Relaxed structures: Ti2CAs

In Ti2CAs, every Ti atom was replaced by Zr, Hf or Ta. Each began in the structure of Ti2CAs, and the atoms and the lattice relaxed within its symmetry.

Ti2CAs (R3m), relaxed in rVV10 (VASP):
{"group": "R3m", "cell": {"a": 3.183, "c": 18.72}, "sites": [["As", "3a", 0, 0, 0.7731], ["C", "3a", 0, 0, 0.6035], ["Ti", "3a", 0, 0, 0.2105], ["Ti", "3a", 0, 0, 0.9999]]}

Ti2CAs (R3m), relaxed in mBEEF (VASP):
{"group": "R3m", "cell": {"a": 3.129, "c": 18.438}, "sites": [["As", "3a", 0, 0, 0.7731], ["C", "3a", 0, 0, 0.6034], ["Ti", "3a", 0, 0, 0.0009], ["Ti", "3a", 0, 0, 0.2097]]}

Ti2CAs (R3m), relaxed in TPSS (VASP):
{"group": "R3m", "cell": {"a": 3.149, "c": 18.551}, "sites": [["As", "3a", 0, 0, 0.2269], ["C", "3a", 0, 0, 0.3965], ["Ti", "3a", 0, 0, 0.7902], ["Ti", "3a", 0, 0, 0.9995]]}

Ti2CAs (R3m), relaxed in HSE06 (our DFT code):
{"group": "R3m", "cell": {"a": 3.128, "c": 18.436}, "sites": [["As", "3a", 0, 0, 0.2267], ["C", "3a", 0, 0, 0.3964], ["Ti", "3a", 0, 0, 0.7901], ["Ti", "3a", 0, 0, 0.9998]]}

Zr2CAs (R3m), relaxed in PBEsol (our DFT code):
{"group": "R3m", "cell": {"a": 3.408, "c": 19.091}, "sites": [["As", "3a", 0, 0, 0.7725], ["C", "3a", 0, 0, 0.6032], ["Zr", "3a", 0, 0, 0.0047], ["Zr", "3a", 0, 0, 0.2066]]}

Zr2CAs (R3m), relaxed in rVV10 (VASP):
{"group": "R3m", "cell": {"a": 3.484, "c": 19.339}, "sites": [["As", "3a", 0, 0, 0.7725], ["C", "3a", 0, 0, 0.6026], ["Zr", "3a", 0, 0, 0.0049], ["Zr", "3a", 0, 0, 0.2069]]}

Zr2CAs (R3m), relaxed in mBEEF (VASP):
{"group": "R3m", "cell": {"a": 3.453, "c": 18.901}, "sites": [["As", "3a", 0, 0, 0.2278], ["C", "3a", 0, 0, 0.3973], ["Zr", "3a", 0, 0, 0.7939], ["Zr", "3a", 0, 0, 0.994]]}

Zr2CAs (R3m), relaxed in TPSS (VASP):
{"group": "R3m", "cell": {"a": 3.445, "c": 19.219}, "sites": [["As", "3a", 0, 0, 0.2275], ["C", "3a", 0, 0, 0.3971], ["Zr", "3a", 0, 0, 0.7933], ["Zr", "3a", 0, 0, 0.9952]]}

Zr2CAs (R3m), relaxed in HSE06 (our DFT code):
{"group": "R3m", "cell": {"a": 3.462, "c": 18.839}, "sites": [["As", "3a", 0, 0, 0.2279], ["C", "3a", 0, 0, 0.3973], ["Zr", "3a", 0, 0, 0.794], ["Zr", "3a", 0, 0, 0.9938]]}

Hf2CAs (R3m), relaxed in PBEsol (our DFT code):
{"group": "R3m", "cell": {"a": 3.361, "c": 18.949}, "sites": [["As", "3a", 0, 0, 0.7727], ["C", "3a", 0, 0, 0.603], ["Hf", "3a", 0, 0, 0.004], ["Hf", "3a", 0, 0, 0.2073]]}

Hf2CAs (R3m), relaxed in rVV10 (VASP):
{"group": "R3m", "cell": {"a": 3.437, "c": 19.168}, "sites": [["As", "3a", 0, 0, 0.2273], ["C", "3a", 0, 0, 0.3976], ["Hf", "3a", 0, 0, 0.7924], ["Hf", "3a", 0, 0, 0.9957]]}

Hf2CAs (R3m), relaxed in mBEEF (VASP):
{"group": "R3m", "cell": {"a": 3.38, "c": 18.691}, "sites": [["As", "3a", 0, 0, 0.2276], ["C", "3a", 0, 0, 0.3975], ["Hf", "3a", 0, 0, 0.793], ["Hf", "3a", 0, 0, 0.9949]]}

Hf2CAs (R3m), relaxed in TPSS (VASP):
{"group": "R3m", "cell": {"a": 3.393, "c": 19.03}, "sites": [["As", "3a", 0, 0, 0.2273], ["C", "3a", 0, 0, 0.3972], ["Hf", "3a", 0, 0, 0.7927], ["Hf", "3a", 0, 0, 0.9958]]}

Hf2CAs (R3m), relaxed in HSE06 (our DFT code):
{"group": "R3m", "cell": {"a": 3.424, "c": 18.723}, "sites": [["As", "3a", 0, 0, 0.2277], ["C", "3a", 0, 0, 0.3975], ["Hf", "3a", 0, 0, 0.7935], ["Hf", "3a", 0, 0, 0.9943]]}

Ta2CAs (R3m), relaxed in PBEsol (our DFT code):
{"group": "R3m", "cell": {"a": 3.256, "c": 18.145}, "sites": [["As", "3a", 0, 0, 0.2279], ["C", "3a", 0, 0, 0.3958], ["Ta", "3a", 0, 0, 0.7919], ["Ta", "3a", 0, 0, 0.9974]]}

Ta2CAs (R3m), relaxed in rVV10 (VASP):
{"group": "R3m", "cell": {"a": 3.324, "c": 18.457}, "sites": [["As", "3a", 0, 0, 0.7722], ["C", "3a", 0, 0, 0.6038], ["Ta", "3a", 0, 0, 0.0023], ["Ta", "3a", 0, 0, 0.2087]]}

Ta2CAs (R3m), relaxed in mBEEF (VASP):
{"group": "R3m", "cell": {"a": 3.251, "c": 18.003}, "sites": [["As", "3a", 0, 0, 0.228], ["C", "3a", 0, 0, 0.396], ["Ta", "3a", 0, 0, 0.7918], ["Ta", "3a", 0, 0, 0.9972]]}

Ta2CAs (R3m), relaxed in TPSS (VASP):
{"group": "R3m", "cell": {"a": 3.278, "c": 18.299}, "sites": [["As", "3a", 0, 0, 0.2279], ["C", "3a", 0, 0, 0.3959], ["Ta", "3a", 0, 0, 0.7918], ["Ta", "3a", 0, 0, 0.9974]]}

Ta2CAs (R3m), relaxed in HSE06 (our DFT code):
{"group": "R3m", "cell": {"a": 3.278, "c": 18.05}, "sites": [["As", "3a", 0, 0, 0.7723], ["C", "3a", 0, 0, 0.604], ["Ta", "3a", 0, 0, 0.0027], ["Ta", "3a", 0, 0, 0.2079]]}

Zr2CAs (R3m), held on the lattice of Ti2CAs, relaxed in r2SCAN (our DFT code):
{"group": "R3m", "cell": {"a": 3.162, "c": 18.385}, "sites": [["As", "3a", 0, 0, 0.2274], ["C", "3a", 0, 0, 0.3963], ["Zr", "3a", 0, 0, 0.7947], ["Zr", "3a", 0, 0, 0.9946]]}

Zr2CAs (R3m), held on the lattice of Ti2CAs, relaxed in PBEsol (our DFT code):
{"group": "R3m", "cell": {"a": 3.116, "c": 18.435}, "sites": [["As", "3a", 0, 0, 0.7725], ["C", "3a", 0, 0, 0.6041], ["Zr", "3a", 0, 0, 0.0049], ["Zr", "3a", 0, 0, 0.2054]]}

Zr2CAs (R3m), held on the lattice of Ti2CAs, relaxed in rVV10 (VASP):
{"group": "R3m", "cell": {"a": 3.183, "c": 18.721}, "sites": [["As", "3a", 0, 0, 0.7726], ["C", "3a", 0, 0, 0.6038], ["Zr", "3a", 0, 0, 0.0048], ["Zr", "3a", 0, 0, 0.2058]]}

Zr2CAs (R3m), held on the lattice of Ti2CAs, relaxed in mBEEF (VASP):
{"group": "R3m", "cell": {"a": 3.129, "c": 18.436}, "sites": [["As", "3a", 0, 0, 0.2274], ["C", "3a", 0, 0, 0.3961], ["Zr", "3a", 0, 0, 0.7946], ["Zr", "3a", 0, 0, 0.9949]]}

Zr2CAs (R3m), held on the lattice of Ti2CAs, relaxed in TPSS (VASP):
{"group": "R3m", "cell": {"a": 3.149, "c": 18.552}, "sites": [["As", "3a", 0, 0, 0.7726], ["C", "3a", 0, 0, 0.6039], ["Zr", "3a", 0, 0, 0.005], ["Zr", "3a", 0, 0, 0.2055]]}

Zr2CAs (R3m), held on the lattice of Ti2CAs, relaxed in HSE06 (our DFT code):
{"group": "R3m", "cell": {"a": 3.128, "c": 18.437}, "sites": [["As", "3a", 0, 0, 0.2274], ["C", "3a", 0, 0, 0.3961], ["Zr", "3a", 0, 0, 0.7945], ["Zr", "3a", 0, 0, 0.995]]}
